Tetragonal La2Ir3NiP4 from first principles

The starting structure is a calculated one from the Alexandria database (agm004531487).

Method
We optimised the atoms and lattice with plane-wave r2SCAN in VASP, keeping the symmetry. For comparison we relaxed it with PBEsol (GPAW) and the machine-learned potential PET-OMat-S.

Computing times, on virtual CPUs of a shared Intel Xeon server
Method | k-points | One run
r2SCAN (VASP) | 8×8×4 | not given
PBEsol (GPAW) | 8×8×4 | 18 min on 4 CPUs
PET-OMat-S | n/a | under 1 s on 1 CPU
PBEsol+DMFT (w2dynamics) | 8×8×4 | not given
One run is the wall time to compute the 10-atom cell from scratch, at fixed geometry with those k-points, plus any analysis of its bands, orbitals and charges, which differs between methods. DMFT's k-points and times are for primitive cells, which can have fewer atoms, and one run covers its bands and all the iterations of its loop.

The properties listed below are for a state with no moment on Ni. The formation energy's elemental references include orthorhombic P. The density of states is a broadened average over interpolated bands, and can be 20% or more from the value at the Fermi level itself.

Structure
data_La2Ir3NiP4
_symmetry_space_group_name_H-M 'P-4m2'
_symmetry_Int_Tables_number 115
_cell_length_a 4.219
_cell_length_b 4.219
_cell_length_c 9.466
_cell_angle_alpha 90
_cell_angle_beta 90
_cell_angle_gamma 90
loop_
_atom_site_label
_atom_site_fract_x
_atom_site_fract_y
_atom_site_fract_z
P1 0.5 0.5 0.5
P2 0 0 0.5
P3 0.5 0 0.1301
Ni1 0 0 0
La1 0 0.5 0.2529
Ir1 0.5 0.5 0
Ir2 0.5 0 0.3878

Stability
At 0 K, PET-OMat-S finds no imaginary vibration in a supercell of 40 atoms.

Properties
Method | Formation energy (eV/atom) | Volume per atom (Å³) | Bulk modulus (GPa) | Density of states at E_F (states/eV per atom)
r2SCAN | −1.110 | 16.85 | n/a | 0.56
PBEsol | −1.056 | 16.47 | n/a | 0.57
PET-OMat-S | −1.025 | 17.01 | 158 | n/a

It has no band gap in r2SCAN, and the states at the Fermi level are mainly Ir d and Ni d. r2SCAN in the program GPAW has no result, as it didn't converge within the allowed steps. Dynamical mean-field theory (PBEsol+DMFT in w2dynamics; U = 8.5 eV and J = 0.93 eV on Ni d; a static U of 2 eV on P p; no 4f states) describes the paramagnet at 600 K. Such results depend on U and J, and some true Mott insulators stay metals. The paramagnet is a Fermi liquid. It has a mass enhancement of 1.1 and no large unscreened d moment.